Computed properties of La3Y2Bi4Sb (Imm2)

This crystal was derived from La5As4Sb (Immm) by replacing As by Bi, then replacing 40% of the La by Y in an ordered pattern.

The geometry is from r2SCAN (VASP, 450 eV cutoff) under symmetry constraints. Single-point runs followed with HLE17 (VASP). Values from PBEsol (VASP) and the machine-learned potential MACE-MPA-0 follow a separate relaxation.

Computing times, on virtual CPUs of a shared Intel Xeon server
Method | k-points | One run
r2SCAN (VASP) | 7×7×7 | 7.5 min on 16 CPUs
PBEsol (VASP) | 7×7×7 | 3.7 min on 8 CPUs
HLE17 (VASP) | 7×7×7 | 14 min on 8 CPUs
MACE-MPA-0 | n/a | under 1 s on 1 CPU
One run is the wall time to compute the 10-atom cell from scratch, at fixed geometry with those k-points, plus any analysis of its bands, orbitals and charges, which differs between methods.

Spin-orbit coupling is left out of the properties listed below, though the crystal holds Bi and Sb. HLE17 is the meta-GGA TPSS with its exchange raised by a quarter and its correlation halved, for band gaps. The density of states is a broadened average over interpolated bands, and can be 20% or more from the value at the Fermi level itself. The k-mesh alone can make changes of about 3% in the density of states, so its trend here is hardly resolved.

Orthorhombic, Imm2 (No. 44), with a = 4.602 Å, b = 6.518 Å, c = 22.970 Å
Bi 2b (0, 1/2, 0.3944), 2b (1/2, 0, 0.0993), 2b (0, 1/2, 0.1991), 2b (1/2, 0, 0.3015)
Sb 2b (0, 1/2, 0.0056)
La 2a (0, 0, 0.9984), 2a (0, 0, 0.2004), 2a (0, 0, 0.4035)
Y 2a (0, 0, 0.7974), 2a (0, 0, 0.6002)

Property | r2SCAN | PBEsol | MACE-MPA-0 | HLE17
Band gap (eV) | 0.00 | 0.00 | n/a | 0.34
Formation energy (eV/atom) | −1.280 | −1.047 | −1.038 | n/a
Volume per atom (Å³) | 34.45 | 32.93 | 34.66 | n/a
Bulk modulus (GPa) | n/a | n/a | 48 | n/a
Density of states within 0.4 eV of E_F (states/eV per atom) | 0.13 | 0.21 | n/a | n/a

It has no band gap in r2SCAN.

At 0 K, MACE-MPA-0 finds no imaginary vibration in a supercell of 40 atoms. Its r2SCAN energy of mixing from La5Bi4Sb and Y5Bi4Sb in the Immm structure is +20 meV/atom.